Tetragonal Hf2TiRu from first principles

Hf2TiRu was modelled from Hf2TaRu (P4/mmm) by replacing Ta by Ti.

VASP relaxed the cell in r2SCAN, with PBE PAW potentials (Ti_sv, Ru_pv, Hf_pv), a 500 eV cutoff, Gaussian smearing of 0.1 eV. That geometry also served for WC (Quantum ESPRESSO). A copy was also relaxed with PBEsol (VASP) and the machine-learned potential MACE-MPA-0.

Computing times, on virtual CPUs of a shared Intel Xeon server
Method | k-points | One run
r2SCAN (VASP) | 11×11×5 | not given
PBEsol (VASP) | 11×11×5 | not given
WC (Quantum ESPRESSO) | 11×11×5 | 4.9 min on 1 CPU
r2SCAN+SOC (VASP) | 11×11×5 | not given
rSCAN (VASP) | 11×11×5 | not given
TM (VASP) | 11×11×5 | not given
RPA@PBEsol (VASP) | n/a | not given
MACE-MPA-0 | n/a | under 1 s on 1 CPU
One run is the wall time to compute the 4-atom cell from scratch, at fixed geometry with those k-points, plus any analysis of its bands, orbitals and charges, which differs between methods. The RPA's time for a cell covers about twenty starts of its program, on the primitive cell and several k-meshes, which count as one run.

A machine-learned potential finds that this structure, once disturbed, distorts and gains at least 5 meV per atom. The Fermi velocity is from interpolated bands, which at times puts it 10 to 20% too low. The density of states is a broadened average over interpolated bands, and can be 20% or more from the value at the Fermi level itself.

data_Hf2TiRu
_symmetry_space_group_name_H-M 'P4/mmm'
_symmetry_Int_Tables_number 123
_cell_length_a 3.224
_cell_length_b 3.224
_cell_length_c 7.03
_cell_angle_alpha 90
_cell_angle_beta 90
_cell_angle_gamma 90
loop_
_atom_site_label
_atom_site_fract_x
_atom_site_fract_y
_atom_site_fract_z
Ru1 0.5 0.5 0.5
Hf1 0 0 0.2721
Ti1 0.5 0.5 0

Property | r2SCAN | PBEsol | MACE-MPA-0 | WC
Formation energy (eV/atom) | −0.378 | −0.331 | −0.352 | n/a
Volume per atom (Å³) | 18.27 | 17.74 | 18.37 | n/a
Bulk modulus (GPa) | 144 | 147 | 143 | n/a
Density of states at E_F (states/eV per atom) | 1.18 | 1.30 | n/a | 1.32
Shear modulus (GPa) | 67 | 67 | 53 | n/a
Debye temperature from elasticity (K) | 305 | 304 | 274 | n/a
Highest phonon at Γ (cm⁻¹) | n/a | 225 | 208 | n/a
Mean Fermi velocity (10⁵ m/s) | 3.0 | 2.9 | n/a | 2.9

It has no band gap in r2SCAN, and the states at the Fermi level are mainly Ti d and Hf d.

At 0 K, PBEsol finds no imaginary vibration at the zone centre. The RPA's numerical error is about 5 meV per atom in a crystal with a clear gap and 15 in one without (40 in a magnetic metal), or at times three times that, so it doesn't resolve smaller differences. In RPA@PBEsol (VASP), at the r2SCAN geometry and so with some strain energy, this crystal's formation energy from the elements is −0.323 eV/atom.